Relaxed structures: ZrTi3Si4

One point defect at a time was put into ZrTi3Si4: Si vacancy (site 2 of 3); Zr vacancy. The perfect cell has 32 atoms. Its lattice was held, and the atoms relaxed.

A neutral Si vacancy (site 2 of 3) in ZrTi3Si4 (Cmc21), 32-atom cell, relaxed in r2SCAN:
31
Lattice="0 0 7.3538 -5.083 -6.6533 3.6769 5.083 -6.6533 3.6769" pbc="T T T"
Si -0.615 -3.058 1.813
Zr 0.567 -4.501 3.677
Zr -0.622 -1.18 3.677
Ti -3.177 -8.791 5.477
Ti 1.932 -8.79 5.486
Si -4.524 -6.369 5.47
Ti 3.165 -5.464 5.506
Si -0.615 -3.058 5.54
Si -0.56 -9.692 5.571
Si 0.581 -6.373 5.574
Ti -1.886 -5.505 5.596
Ti 0.571 -11.166 7.354
Si -2.016 -10.241 7.354
Ti -0.608 -7.825 7.354
Si -3.04 -6.988 7.354
Si 2.002 -6.986 7.354
Ti 0.618 -4.484 7.354
Si -1.963 -3.591 7.354
Ti -0.598 -1.185 7.354
Si -0.56 -9.692 9.137
Si 0.581 -6.373 9.133
Ti -1.886 -5.505 9.112
Ti -3.177 -8.791 9.231
Ti 1.932 -8.79 9.222
Si -4.524 -6.369 9.237
Ti 3.165 -5.464 9.201
Zr 0.645 -11.146 11.031
Si -2.037 -10.275 11.031
Zr -0.611 -7.813 11.031
Si -3.075 -6.852 11.031
Si 2.052 -6.947 11.031

A neutral Si vacancy (site 2 of 3) in ZrTi3Si4 (Cmc21), 32-atom cell, relaxed in PBE:
31
Lattice="0 0 7.3803 -5.0994 -6.6764 3.6901 5.0994 -6.6764 3.6901" pbc="T T T"
Si -0.613 -3.068 1.825
Zr 0.572 -4.519 3.69
Zr -0.62 -1.186 3.69
Ti -3.188 -8.823 5.499
Ti 1.94 -8.826 5.515
Si -4.546 -6.388 5.488
Ti 3.173 -5.484 5.526
Si -0.554 -9.725 5.59
Si 0.573 -6.393 5.594
Ti -1.899 -5.515 5.604
Si -0.613 -3.068 5.555
Ti 0.588 -11.198 7.38
Si -2.025 -10.279 7.38
Ti -0.608 -7.852 7.38
Si -3.042 -7.009 7.38
Si 2.013 -7.006 7.38
Ti 0.619 -4.498 7.38
Si -1.975 -3.604 7.38
Ti -0.599 -1.194 7.38
Si -0.554 -9.725 9.17
Ti 1.94 -8.826 9.246
Si 0.573 -6.393 9.166
Ti -1.899 -5.515 9.157
Ti 3.173 -5.484 9.235
Ti -3.188 -8.823 9.262
Si -4.546 -6.388 9.272
Zr 0.644 -11.187 11.07
Si -2.048 -10.313 11.07
Zr -0.612 -7.842 11.07
Si 2.062 -6.98 11.07
Si -3.081 -6.884 11.07

A neutral Zr vacancy in ZrTi3Si4 (Cmc21), 32-atom cell, relaxed in r2SCAN:
31
Lattice="0 0 7.3538 -5.083 -6.6533 3.6769 5.083 -6.6533 3.6769" pbc="T T T"
Si -0.487 -3.163 1.877
Si -2.012 -3.678 3.677
Zr -0.661 -1.157 3.677
Ti -3.162 -8.78 5.5
Ti 1.921 -8.811 5.532
Si -4.536 -6.368 5.46
Si 0.577 -6.238 5.481
Ti -1.928 -5.485 5.55
Ti 3.179 -5.486 5.528
Si -0.487 -3.163 5.477
Si -0.576 -9.693 5.6
Ti 0.62 -11.139 7.354
Si -2.106 -10.306 7.354
Ti -0.602 -7.809 7.354
Si -3.049 -6.965 7.354
Si 1.908 -6.923 7.354
Ti 0.621 -4.506 7.354
Si -1.925 -3.569 7.354
Ti -0.626 -1.211 7.354
Si -0.576 -9.693 9.108
Ti -3.162 -8.78 9.208
Ti 1.921 -8.811 9.176
Si -4.536 -6.368 9.247
Si 0.577 -6.238 9.227
Ti -1.928 -5.485 9.158
Ti 3.179 -5.486 9.18
Zr 0.633 -11.129 11.031
Si -2.052 -10.286 11.031
Zr -0.628 -7.845 11.031
Si -3.094 -6.923 11.031
Si 2.047 -6.914 11.031

A neutral Zr vacancy in ZrTi3Si4 (Cmc21), 32-atom cell, relaxed in PBE:
31
Lattice="0 0 7.3803 -5.0994 -6.6764 3.6901 5.0994 -6.6764 3.6901" pbc="T T T"
Si -0.477 -3.181 1.891
Si -2.025 -3.689 3.69
Zr -0.663 -1.163 3.69
Ti -3.17 -8.809 5.519
Si -4.557 -6.39 5.48
Si 0.574 -6.246 5.492
Ti 3.189 -5.506 5.549
Si -0.477 -3.181 5.489
Si -0.575 -9.725 5.626
Ti 1.927 -8.842 5.551
Ti -1.938 -5.503 5.569
Ti 0.62 -11.182 7.38
Si -2.144 -10.355 7.38
Ti -0.603 -7.829 7.38
Si -3.055 -6.99 7.38
Si 1.914 -6.946 7.38
Ti 0.625 -4.52 7.38
Si -1.933 -3.579 7.38
Ti -0.622 -1.222 7.38
Si -0.575 -9.725 9.135
Ti -3.17 -8.809 9.242
Ti 1.927 -8.842 9.21
Ti -1.938 -5.503 9.191
Ti 3.189 -5.506 9.211
Si -4.557 -6.39 9.28
Si 0.574 -6.246 9.268
Zr 0.634 -11.168 11.07
Si -2.058 -10.32 11.07
Zr -0.623 -7.875 11.07
Si -3.097 -6.949 11.07
Si 2.062 -6.942 11.07
